PbSiGeC (R3m)

PbSiGeC was derived from SnSiGe2 (R3m; itself made from SiGe by substitution) by replacing 50% of the Ge by C in an ordered pattern, then replacing Sn by Pb.

We optimised the atoms and lattice with plane-wave PBE in Quantum ESPRESSO, keeping the symmetry. For comparison we relaxed it with the machine-learned potential PET-OMAD-S.

Computing times, on virtual CPUs of a shared server
Method | k-points | One run
PBE (Quantum ESPRESSO) | 11×11×11 | 5 min on 8 CPUs
LAK (VASP) | 11×11×11 | not given
PET-OMAD-S | n/a | under 1 s on 1 CPU
One run is the wall time to compute the 4-atom cell from scratch, at fixed geometry with those k-points, plus any analysis of its bands, orbitals and charges, which differs between methods.

The density of states is a broadened average over interpolated bands, and can be 20% or more from the value at the Fermi level itself. The formation energy's elemental references include diamond-cubic C.

The crystal is trigonal (R3m). Its primitive cell in JSON:
{"lattice_angstrom": [[1.9369, -1.1183, -6.3282], [-1.9369, -1.1183, -6.3282], [0.0, 2.2365, -6.3282]], "species": ["Si", "C", "Ge", "Pb"], "fractional": [[0.0137, 0.0137, 0.0137], [0.1125, 0.1125, 0.1125], [0.6347, 0.6347, 0.6347], [0.489, 0.489, 0.489]]}

Formation energy (eV/atom): PBE gives 0.583, PET-OMAD-S gives 0.596
Volume per atom (Å³): PBE gives 20.56, PET-OMAD-S gives 19.68
Bulk modulus (GPa): PET-OMAD-S gives 78
Density of states at E_F (states/eV per atom): PBE gives 0.08

It has no band gap in PBE.

At 0 K, PET-OMAD-S finds no imaginary vibration in a supercell of 32 atoms. In PBE it is unstable against its elements.